Relaxed structures: Ru5RhPt2

In Ru5RhPt2, every Ru atom was replaced by Fe or Mo. Each began in the structure of Ru5RhPt2, and the atoms and the lattice relaxed within its symmetry.

Ru5RhPt2 (P3m1), relaxed in PBEsol (VASP):
{"group": "P3m1", "cell": {"a": 2.707, "c": 17.397}, "sites": [["Pt", "1b", "1/3", "2/3", 0.5559], ["Pt", "1c", "2/3", "1/3", 0.6941], ["Rh", "1b", "1/3", "2/3", 0.0635], ["Ru", "1b", "1/3", "2/3", 0.3087], ["Ru", "1b", "1/3", "2/3", 0.8228], ["Ru", "1c", "2/3", "1/3", 0.1886], ["Ru", "1c", "2/3", "1/3", 0.4271], ["Ru", "1c", "2/3", "1/3", 0.9394]]}

Mo5RhPt2 (P3m1), held on the lattice of Ru5RhPt2, relaxed in PBEsol (VASP):
{"group": "P3m1", "cell": {"a": 2.707, "c": 17.397}, "sites": [["Mo", "1b", "1/3", "2/3", 0.3104], ["Mo", "1b", "1/3", "2/3", 0.8119], ["Mo", "1c", "2/3", "1/3", 0.1815], ["Mo", "1c", "2/3", "1/3", 0.4402], ["Mo", "1c", "2/3", "1/3", 0.9422], ["Pt", "1b", "1/3", "2/3", 0.5614], ["Pt", "1c", "2/3", "1/3", 0.6908], ["Rh", "1b", "1/3", "2/3", 0.0618]]}
